Relaxed structures: Sc3PTe

Films of Sc3PTe with (010) faces were cut to different thicknesses. Each has the bulk's composition, and bare surfaces. Indices refer to the conventional cell of the ordered crystal (P21/m). The in-plane lattice was held at the bulk's, and all atoms relaxed.

Sc3PTe (P21/m), relaxed in PBEsol:
{"group": "P2_1/m", "cell": {"a": 6.323, "b": 3.895, "c": 8.552, "beta": 95.63}, "sites": [["P", "2e", 0.2597, 0.25, 0.0894], ["Sc", "2e", 0.015, 0.75, 0.1605], ["Sc", "2e", 0.3116, 0.25, 0.4105], ["Sc", "2e", 0.4817, 0.25, 0.8378], ["Te", "2e", 0.2089, 0.75, 0.6506]]}

The (010) surface of Sc3PTe (P21/m), 3.9 Å film, relaxed in r2SCAN:
10
Lattice="8.6929 -0.0049 0 -0.628 6.3723 0 0 0 14.9478" pbc="T T F"
Te 3.295 5.503 5.795
Sc 4.375 2.098 6.479
P 8.305 1.536 6.638
Sc 1.195 3.512 6.683
Sc 6.264 5.911 7.353
Sc 1.801 0.457 7.595
Sc 6.87 2.856 8.265
P -0.24 4.832 8.309
Sc 3.69 4.27 8.469
Te 4.77 0.865 9.153

The (010) surface of Sc3PTe (P21/m), 3.9 Å film, relaxed in PBEsol:
10
Lattice="8.5524 -0.0035 0 -0.6169 6.2925 0 0 0 14.9478" pbc="T T F"
Te 3.319 5.415 5.833
Sc 4.365 2.122 6.454
P 8.139 1.516 6.649
Sc 1.167 3.479 6.633
Sc 6.128 5.813 7.37
Sc 1.807 0.476 7.578
Sc 6.769 2.81 8.315
P -0.203 4.774 8.299
Sc 3.571 4.167 8.494
Te 4.617 0.875 9.114

The (010) surface of Sc3PTe (P21/m), 5.8 Å film, relaxed in r2SCAN:
15
Lattice="8.6929 -0.0049 0 -0.628 6.3723 0 0 0 16.8943" pbc="T T F"
Te 2.686 5.094 6.399
P 0.535 1.637 6.464
Sc 7.033 3.005 6.645
Sc 6.615 6.3 6.605
Sc 3.243 1.915 6.693
Sc 1.415 0.108 8.447
Te 5.512 1.389 8.447
Sc 1.156 3.325 8.447
Sc 4.652 4.381 8.447
P 7.561 4.75 8.447
Sc 3.243 1.915 10.202
Sc 7.033 3.005 10.25
Sc 6.615 6.3 10.29
P 0.535 1.637 10.43
Te 2.686 5.094 10.496

The (010) surface of Sc3PTe (P21/m), 5.8 Å film, relaxed in PBEsol:
15
Lattice="8.5524 -0.0035 0 -0.6169 6.2925 0 0 0 16.8943" pbc="T T F"
Te 2.676 5.018 6.41
P 0.542 1.611 6.477
Sc 6.478 6.231 6.609
Sc 3.188 1.898 6.672
Sc 6.918 2.965 6.657
Sc 1.399 0.101 8.447
Te 5.393 1.366 8.447
Sc 1.125 3.291 8.447
Sc 4.624 4.331 8.447
P 7.402 4.705 8.447
Sc 3.188 1.898 10.222
Sc 6.918 2.965 10.237
Sc 6.478 6.231 10.286
P 0.542 1.611 10.417
Te 2.676 5.018 10.485

The (010) surface of Sc3PTe (P21/m), 7.8 Å film, relaxed in r2SCAN:
20
Lattice="8.6929 -0.0049 0 -0.628 6.3723 0 0 0 18.8411" pbc="T T F"
P 0.531 1.615 6.417
Te 2.759 5.108 6.444
Sc 6.572 6.289 6.495
Sc 7.025 2.977 6.554
Sc 3.314 1.898 6.688
Sc 1.38 0.093 8.383
Sc 1.119 3.277 8.388
P 7.491 4.725 8.415
Te 5.591 1.37 8.473
Sc 4.722 4.383 8.548
Sc 3.343 1.986 10.293
P 0.575 1.643 10.426
Te 2.474 4.998 10.368
Sc 6.946 3.091 10.453
Sc 6.685 6.275 10.458
Sc 4.752 4.47 12.154
Sc 1.494 0.079 12.346
Sc 1.04 3.392 12.287
Te 5.307 1.26 12.397
P 7.534 4.754 12.424

The (010) surface of Sc3PTe (P21/m), 7.8 Å film, relaxed in PBEsol:
20
Lattice="8.5524 -0.0035 0 -0.6169 6.2925 0 0 0 18.8411" pbc="T T F"
P 0.527 1.585 6.428
Te 2.771 5.037 6.449
Sc 6.904 2.937 6.586
Sc 6.434 6.213 6.552
Sc 3.262 1.881 6.685
Sc 1.364 0.085 8.388
Sc 1.083 3.24 8.386
P 7.348 4.668 8.434
Te 5.482 1.355 8.5
Sc 4.667 4.335 8.567
Sc 3.269 1.955 10.275
Te 2.454 4.935 10.341
P 0.588 1.622 10.407
Sc 6.853 3.05 10.455
Sc 6.572 6.205 10.453
Sc 4.674 4.409 12.156
Sc 1.502 0.077 12.289
Sc 1.032 3.353 12.255
Te 5.165 1.253 12.392
P 7.409 4.705 12.413
